Relaxed structures: Pt3Al

In Pt3Al, one Pt atom in 24 (site 1 of 3) was replaced by V, Cr or Ru. All runs used one cell of 32 atoms, in which the atoms and the lattice relaxed.

V substituting for Pt (site 1 of 3) in Pt3Al (P4/mbm), 1 in 24, spin-polarized, relaxed in r2SCAN (doubtful: the cell's symmetry or starting geometry may have kept it from a lower structure):
{"group": "I4/mmm", "cell": {"a": 7.795, "c": 15.482}, "sites": [["Al", "8f", 0.25, 0.25, 0.25], ["Al", "8h", 0.2421, 0.2421, 0], ["Pt", "2a", 0, 0, 0], ["Pt", "4c", 0, 0.5, 0], ["Pt", "4d", 0, 0.5, 0.25], ["Pt", "4e", 0, 0, 0.252], ["Pt", "16n", 0, 0.2472, 0.3802], ["Pt", "16n", 0, 0.2507, 0.1257], ["V", "2b", 0, 0, 0.5]]}

V substituting for Pt (site 1 of 3) in Pt3Al (P4/mbm), 1 in 24, spin-polarized, relaxed in PBEsol (doubtful: the cell's symmetry or starting geometry may have kept it from a lower structure):
{"group": "I4/mmm", "cell": {"a": 7.762, "c": 15.42}, "sites": [["Al", "8f", 0.25, 0.25, 0.25], ["Al", "8h", 0.2425, 0.2425, 0], ["Pt", "2a", 0, 0, 0], ["Pt", "4c", 0, 0.5, 0], ["Pt", "4d", 0, 0.5, 0.25], ["Pt", "4e", 0, 0, 0.252], ["Pt", "16n", 0, 0.2473, 0.3802], ["Pt", "16n", 0, 0.2509, 0.1257], ["V", "2b", 0, 0, 0.5]]}

V substituting for Pt (site 1 of 3) in Pt3Al (P4/mbm), 1 in 24, spin-polarized, relaxed in r2SCAN+rVV10 (doubtful: the cell's symmetry or starting geometry may have kept it from a lower structure):
{"group": "I4/mmm", "cell": {"a": 7.771, "c": 15.433}, "sites": [["Al", "8f", 0.25, 0.25, 0.25], ["Al", "8h", 0.2424, 0.2424, 0], ["Pt", "2a", 0, 0, 0], ["Pt", "4c", 0, 0.5, 0], ["Pt", "4d", 0, 0.5, 0.25], ["Pt", "4e", 0, 0, 0.2519], ["Pt", "16n", 0, 0.2473, 0.38], ["Pt", "16n", 0, 0.2507, 0.1257], ["V", "2b", 0, 0, 0.5]]}

Cr substituting for Pt (site 1 of 3) in Pt3Al (P4/mbm), 1 in 24, spin-polarized, relaxed in r2SCAN:
{"group": "I4", "cell": {"a": 7.761, "c": 15.67}, "sites": [["Al", "8c", 0.242, 0.2431, 0.3675], ["Al", "8c", 0.2481, 0.2495, 0.6319], ["Cr", "2a", 0, 0, 0.8777], ["Pt", "2a", 0, 0, 0.1213], ["Pt", "2a", 0, 0, 0.3767], ["Pt", "2a", 0, 0, 0.6255], ["Pt", "4b", 0, 0.5, 0.1223], ["Pt", "4b", 0, 0.5, 0.3776], ["Pt", "8c", 0.0097, 0.2508, 0.2485], ["Pt", "8c", 0.0109, 0.2484, 0.7543], ["Pt", "8c", 0.0595, 0.7499, 0.5005], ["Pt", "8c", 0.0617, 0.7531, 0.997]]}

Cr substituting for Pt (site 1 of 3) in Pt3Al (P4/mbm), 1 in 24, spin-polarized, relaxed in PBEsol:
{"group": "I4", "cell": {"a": 7.723, "c": 15.599}, "sites": [["Al", "8c", 0.2438, 0.2442, 0.369], ["Al", "8c", 0.2484, 0.2501, 0.6305], ["Cr", "2a", 0, 0, 0.877], ["Pt", "2a", 0, 0, 0.1219], ["Pt", "2a", 0, 0, 0.3765], ["Pt", "2a", 0, 0, 0.6255], ["Pt", "4b", 0, 0.5, 0.123], ["Pt", "4b", 0, 0.5, 0.377], ["Pt", "8c", 0.0106, 0.2508, 0.2489], ["Pt", "8c", 0.0114, 0.2481, 0.7542], ["Pt", "8c", 0.0512, 0.7496, 0.5005], ["Pt", "8c", 0.0526, 0.753, 0.9966]]}

Cr substituting for Pt (site 1 of 3) in Pt3Al (P4/mbm), 1 in 24, spin-polarized, relaxed in r2SCAN+rVV10:
{"group": "I4", "cell": {"a": 7.733, "c": 15.625}, "sites": [["Al", "8c", 0.2424, 0.2434, 0.3677], ["Al", "8c", 0.2482, 0.2495, 0.6318], ["Cr", "2a", 0, 0, 0.8776], ["Pt", "2a", 0, 0, 0.1214], ["Pt", "2a", 0, 0, 0.3767], ["Pt", "2a", 0, 0, 0.6254], ["Pt", "4b", 0, 0.5, 0.1224], ["Pt", "4b", 0, 0.5, 0.3775], ["Pt", "8c", 0.0095, 0.2508, 0.2486], ["Pt", "8c", 0.0106, 0.2484, 0.7541], ["Pt", "8c", 0.0583, 0.7498, 0.5005], ["Pt", "8c", 0.0604, 0.753, 0.997]]}

Ru substituting for Pt (site 1 of 3) in Pt3Al (P4/mbm), 1 in 24, relaxed in r2SCAN:
{"group": "I4", "cell": {"a": 7.721, "c": 15.778}, "sites": [["Al", "8c", 0.2469, 0.248, 0.868], ["Al", "8c", 0.2499, 0.2501, 0.632], ["Pt", "2a", 0, 0, 0.1233], ["Pt", "2a", 0, 0, 0.377], ["Pt", "2a", 0, 0, 0.6229], ["Pt", "4b", 0, 0.5, 0.1227], ["Pt", "4b", 0, 0.5, 0.3773], ["Pt", "8c", 0.0112, 0.2496, 0.751], ["Pt", "8c", 0.0117, 0.2504, 0.2504], ["Pt", "8c", 0.0604, 0.7511, 0.999], ["Pt", "8c", 0.062, 0.7501, 0.4997], ["Ru", "2a", 0, 0, 0.876]]}

Ru substituting for Pt (site 1 of 3) in Pt3Al (P4/mbm), 1 in 24, relaxed in PBEsol:
{"group": "I4", "cell": {"a": 7.687, "c": 15.724}, "sites": [["Al", "8c", 0.247, 0.248, 0.8688], ["Al", "8c", 0.2498, 0.2501, 0.6312], ["Pt", "2a", 0, 0, 0.1236], ["Pt", "2a", 0, 0, 0.3768], ["Pt", "2a", 0, 0, 0.6231], ["Pt", "4b", 0, 0.5, 0.1231], ["Pt", "4b", 0, 0.5, 0.377], ["Pt", "8c", 0.0111, 0.2494, 0.7509], ["Pt", "8c", 0.0116, 0.2504, 0.2504], ["Pt", "8c", 0.0553, 0.7511, 0.9991], ["Pt", "8c", 0.0564, 0.7499, 0.4997], ["Ru", "2a", 0, 0, 0.8759]]}

Ru substituting for Pt (site 1 of 3) in Pt3Al (P4/mbm), 1 in 24, relaxed in r2SCAN+rVV10:
{"group": "I4", "cell": {"a": 7.696, "c": 15.734}, "sites": [["Al", "8c", 0.2469, 0.248, 0.8682], ["Al", "8c", 0.2499, 0.25, 0.6319], ["Pt", "2a", 0, 0, 0.1233], ["Pt", "2a", 0, 0, 0.377], ["Pt", "2a", 0, 0, 0.6229], ["Pt", "4b", 0, 0.5, 0.1228], ["Pt", "4b", 0, 0.5, 0.3773], ["Pt", "8c", 0.0105, 0.2496, 0.751], ["Pt", "8c", 0.011, 0.2504, 0.2504], ["Pt", "8c", 0.0593, 0.751, 0.9991], ["Pt", "8c", 0.0607, 0.7501, 0.4997], ["Ru", "2a", 0, 0, 0.8761]]}

Ru substituting for Pt (site 1 of 3) in Pt3Al (P4/mbm), 1 in 24, relaxed in HSE06:
{"group": "I4", "cell": {"a": 7.711, "c": 15.69}, "sites": [["Al", "8c", 0.2465, 0.2475, 0.869], ["Al", "8c", 0.2498, 0.7499, 0.6309], ["Pt", "2a", 0, 0, 0.1237], ["Pt", "2a", 0, 0, 0.3768], ["Pt", "2a", 0, 0, 0.6231], ["Pt", "4b", 0, 0.5, 0.1231], ["Pt", "4b", 0, 0.5, 0.377], ["Pt", "8c", 0.0118, 0.2496, 0.7512], ["Pt", "8c", 0.0121, 0.2504, 0.2507], ["Pt", "8c", 0.0562, 0.7512, 0.9989], ["Pt", "8c", 0.0574, 0.7498, 0.4993], ["Ru", "2a", 0, 0, 0.8759]]}

Ru substituting for Pt (site 1 of 3) in Pt3Al (P4/mbm), 1 in 24, relaxed in HSE12s:
{"group": "I4", "cell": {"a": 7.702, "c": 15.644}, "sites": [["Al", "8c", 0.2466, 0.2478, 0.8688], ["Al", "8c", 0.2497, 0.2502, 0.1311], ["Pt", "2a", 0, 0, 0.1234], ["Pt", "2a", 0, 0, 0.3769], ["Pt", "2a", 0, 0, 0.6231], ["Pt", "4b", 0, 0.5, 0.1229], ["Pt", "4b", 0, 0.5, 0.3772], ["Pt", "8c", 0.0098, 0.2496, 0.7514], ["Pt", "8c", 0.01, 0.2504, 0.2507], ["Pt", "8c", 0.0572, 0.7512, 0.9987], ["Pt", "8c", 0.0585, 0.7499, 0.4994], ["Ru", "2a", 0, 0, 0.8761]]}
